Relaxed structures: Ba2BiTaO6

Biaxial strain was applied to Ba2BiTaO6 in the (110) plane. Positive strain is tensile. The atoms and the rest of the lattice relaxed, so that the only stress is the imposed one.

Ba2BiTaO6 (Fm-3m), -0.5% biaxial strain in the (110) plane, relaxed in PBEsol (VASP):
{"group": "Immm", "cell": {"a": 6.043, "b": 6.102, "c": 8.546}, "sites": [["Ba", "4j", 0, 0.5, 0.2487], ["Bi", "2a", 0, 0, 0], ["O", "4i", 0, 0, 0.2684], ["O", "8n", 0.2325, 0.23, 0.5], ["Ta", "2c", 0, 0, 0.5]]}

Ba2BiTaO6 (Fm-3m), +0.5% biaxial strain in the (110) plane, relaxed in PBEsol (VASP):
{"group": "Immm", "cell": {"a": 6.044, "b": 6.104, "c": 8.632}, "sites": [["Ba", "4j", 0, 0.5, 0.2486], ["Bi", "2a", 0, 0, 0], ["O", "4i", 0, 0, 0.2691], ["O", "8n", 0.2324, 0.23, 0.5], ["Ta", "2c", 0, 0, 0.5]]}

Ba2BiTaO6 (Fm-3m), +1% biaxial strain in the (110) plane, relaxed in PBEsol (VASP):
{"group": "Immm", "cell": {"a": 6.016, "b": 6.134, "c": 8.675}, "sites": [["Ba", "4j", 0, 0.5, 0.2469], ["Bi", "2a", 0, 0, 0], ["O", "4i", 0, 0, 0.2695], ["O", "8n", 0.2337, 0.2287, 0.5], ["Ta", "2c", 0, 0, 0.5]]}

Ba2BiTaO6 (Fm-3m), +1% biaxial strain in the (110) plane, other dimensions held, relaxed in PBEsol (VASP):
{"group": "Immm", "cell": {"a": 6.073, "b": 6.134, "c": 8.675}, "sites": [["Ba", "4j", 0, 0.5, 0.2483], ["Bi", "2a", 0, 0, 0], ["O", "4i", 0, 0, 0.2695], ["O", "8n", 0.2322, 0.2295, 0.5], ["Ta", "2c", 0, 0, 0.5]]}
